Magnetic moments of Cs2Co3SnF12 (R-3m)

The starting structure is that of Cs2Cu3SnF12 (R-3m), with Cu replaced by Co.

Method
VASP relaxed the atoms and the lattice in PBE+U, with PBE PAW potentials (F, Co, Sn_d, Cs_sv), a 520 eV cutoff, Gaussian smearing of 0.05 eV, U = 3.32 eV on Co d and 4×4×4 k-points along the computed cell's own vectors. r2SCAN was run once at that geometry, with no U, from the same starting spins. The spins are collinear and spin–orbit coupling is left out, so no moment has an orbital part. An atom's moment is the part within a sphere round it, so the atoms' moments needn't add up to the cell's. In a test, such moments on V to Ni lay typically 0.2 to 0.4 μB from measured ordered moments. In a test, a search of spin orders like the one below ended with antiparallel spins for three in four known antiferromagnets, and with parallel ones for seven in eight ferromagnets.

Computing times, on virtual CPUs of a shared Intel Xeon server
Method | k-points | Work | Runs | Total CPU time
PBE+U (VASP) | 4×4×4 | 1 cell of 18 atoms, relaxed | 5 | 15 h
r2SCAN (VASP) | 4×4×4 | 1 cell of 18 atoms, fixed geometry | 1 | 6 h
A total includes any relaxation, mostly from another method's geometry, and further runs for band edges, spin states, other properties or references, whose cells and meshes can differ.

The PBE+U formation energy is against the pure elements, each relaxed by the same method but with no U on Co. It includes the fitted corrections of Wang et al. (2021) that the Materials Project uses: −0.462 eV for each F and −1.638 eV for each Co. In a test on known compounds, such values lay typically 0.05 eV per atom from measured enthalpies, and over 0.18 in one case of ten. It doesn't show whether the crystal is stable against other compounds.

Structure
The crystal is trigonal (R-3m). Its 18-atom cell in JSON:
{"lattice_angstrom": [[3.7438, 2.1615, 6.5007], [-3.7438, 2.1615, 6.5007], [0.0, -4.3229, 6.5007]], "species": ["F", "F", "F", "F", "F", "F", "F", "F", "F", "F", "F", "F", "Co", "Co", "Co", "Sn", "Cs", "Cs"], "fractional": [[0.5759, 0.1846, 0.1846], [0.1846, 0.1846, 0.5759], [0.1846, 0.5759, 0.1846], [0.4241, 0.8154, 0.8154], [0.8154, 0.8154, 0.4241], [0.8154, 0.4241, 0.8154], [0.1851, 0.5722, 0.5722], [0.5722, 0.5722, 0.1851], [0.5722, 0.1851, 0.5722], [0.8149, 0.4278, 0.4278], [0.4278, 0.4278, 0.8149], [0.4278, 0.8149, 0.4278], [0.5, 0.5, 0.0], [0.5, 0.0, 0.5], [0.0, 0.5, 0.5], [0.5, 0.5, 0.5], [0.1043, 0.1043, 0.1043], [0.8957, 0.8957, 0.8957]]}

Spin moments in μB, in the same order of atoms:
PBE+U: 0.06 0.00 0.00 0.06 0.00 0.00 −0.01 0.01 0.01 −0.01 0.01 0.01 2.79 2.79 −2.78 0.00 0.00 0.00
r2SCAN: 0.08 0.00 0.00 0.08 0.00 0.00 −0.01 0.02 0.02 −0.01 0.02 0.02 2.75 2.75 −2.74 0.00 0.00 0.00

Results
Net spin moment of the 18-atom cell: PBE+U gives 3.00 μB, r2SCAN gives 3.00 μB
Formation energy: PBE+U gives −2.689 eV/atom
Volume: PBE+U gives 17.53 Å³ per atom

In PBE+U the state given has antiparallel spins that don't cancel, and a gap at the computed k-points. Its spins started with sizes of 4 μB on Co. The crystal was first relaxed from a start with parallel spins, and one other pattern of signs was then tried at that geometry. That lay 10 meV per atom of Co below the first state, so it was relaxed in its turn and is the one given. The first had parallel spins, with a net moment of 9.00 μB for this cell. So small a difference leaves the true order open. The relaxation kept the symmetry of the atoms and their starting spins. Any distortions of under 0.02 Å were then averaged out.